Relaxed structures: Cs2HF

Films of Cs2HF with (11-20) faces were cut to different thicknesses. Each has the bulk's composition, and bare surfaces. Indices refer to the conventional cell of the ordered crystal (R-3m). On the cubic axes of the simpler crystal in which H and F aren't told apart, (11-20) is of the type {110}. The in-plane lattice was held at the bulk's, and all atoms relaxed.

The (11-20) surface of Cs2HF (R-3m), 4.4 Å film, relaxed in PBE (Quantum ESPRESSO):
8
Lattice="7.6768 -0.0012 0 -2.5355 7.2105 0 0 0 15.2098" pbc="T T F"
Cs 1.409 1.644 6.543
Cs 3.732 5.565 6.543
H -1.268 3.605 6.707
F 3.838 -0.001 7.124
F 2.571 3.605 8.086
H 0 0 8.502
Cs 5 1.96 8.666
Cs 0.141 5.25 8.666

The (11-20) surface of Cs2HF (R-3m), 6.6 Å film, relaxed in PBE (Quantum ESPRESSO):
12
Lattice="7.6768 -0.0012 0 -2.5355 7.2105 0 0 0 17.4196" pbc="T T F"
H -1.268 3.605 6.433
Cs 1.557 1.677 6.581
Cs 3.584 5.533 6.581
F 3.838 -0.001 6.875
H 0 0 8.71
Cs 5.151 1.9 8.71
F 2.571 3.605 8.71
Cs -0.01 5.31 8.71
F 3.838 -0.001 10.544
Cs 1.557 1.677 10.839
Cs 3.584 5.533 10.839
H -1.268 3.605 10.987

The (11-20) surface of Cs2HF (R-3m), 8.8 Å film, relaxed in PBE (Quantum ESPRESSO):
16
Lattice="7.6768 -0.0012 0 -2.5355 7.2105 0 0 0 19.6294" pbc="T T F"
Cs 1.49 1.699 6.514
Cs 3.651 5.51 6.514
H -1.268 3.605 6.576
F 3.838 -0.001 6.994
F 2.571 3.605 8.367
H 0 0 8.471
Cs 5.079 1.895 8.69
Cs 0.062 5.314 8.69
Cs 1.33 1.709 10.94
Cs 3.811 5.501 10.94
H -1.268 3.605 11.158
F 3.838 -0.001 11.262
F 2.571 3.605 12.636
H 0 0 13.054
Cs 4.919 1.905 13.115
Cs 0.223 5.305 13.115
